Relaxed structures: TiSi

In TiSi, every Ti atom was replaced by Ni, Pd or Hf. Each began in the structure of TiSi, and the atoms and the lattice relaxed within its symmetry.

NiSi (P4/mmm), unstable to distortion according to a learned potential, relaxed in LDA (VASP):
{"group": "P4/mmm", "cell": {"a": 2.597, "c": 3.195}, "sites": [["Ni", "1c", 0.5, 0.5, 0], ["Si", "1b", 0, 0, 0.5]]}

PdSi (Pm-3m), unstable to distortion according to a learned potential, relaxed in LDA (VASP):
{"group": "Pm-3m", "cell": {"a": 3.009}, "sites": [["Pd", "1b", 0.5, 0.5, 0.5], ["Si", "1a", 0, 0, 0]]}

PdSi (Cmmm), held on the lattice of TiSi, relaxed in LDA (VASP):
{"group": "Cmmm", "cell": {"a": 3.578, "b": 4.098, "c": 3.768}, "sites": [["Pd", "2b", 0, 0.5, 0], ["Si", "2d", 0, 0, 0.5]]}
